Relaxed structures: Ag2ZnGeSe3Te

In Ag2ZnGeSe3Te, a fraction x of the Zn atoms was replaced by Cd. Every composition used one cell of 16 atoms with 2 of these sites, and the atoms and the lattice relaxed.

Ag4ZnCdGe2Se6Te2 (Pm), relaxed in PBEsol (VASP):
{"group": "Pm", "cell": {"a": 7.449, "b": 8.051, "c": 7.475, "beta": 109.75}, "sites": [["Ag", "2c", 0.5005, 0.2572, 0.4932], ["Ag", "2c", 0.9885, 0.2202, 0.9813], ["Cd", "1b", 0.4907, 0.5, 0.9833], ["Ge", "1a", 0.4803, 0, 0.0214], ["Ge", "1a", 0.971, 0, 0.4998], ["Se", "1a", 0.8345, 0, 0.1433], ["Se", "1b", 0.3491, 0.5, 0.6147], ["Se", "2c", 0.3568, 0.2384, 0.1265], ["Se", "2c", 0.8686, 0.2495, 0.6163], ["Te", "1a", 0.3566, 0, 0.6404], ["Te", "1b", 0.8834, 0.5, 0.1259], ["Zn", "1b", 0.0059, 0.5, 0.4941]]}

Ag2CdGeSe3Te (Amm2), relaxed in PBEsol (VASP):
{"group": "Amm2", "cell": {"a": 8.215, "b": 8.66, "c": 12.206}, "sites": [["Ag", "4c", 0.2137, 0, 0.9952], ["Ag", "4c", 0.2493, 0, 0.4953], ["Cd", "4e", 0.5, 0.2445, 0.2473], ["Ge", "4d", 0, 0.2422, 0.7234], ["Se", "2a", 0, 0, 0.8359], ["Se", "2b", 0.5, 0, 0.3697], ["Se", "8f", 0.2372, 0.2498, 0.1106], ["Te", "2a", 0, 0, 0.348], ["Te", "2b", 0.5, 0, 0.8818]]}
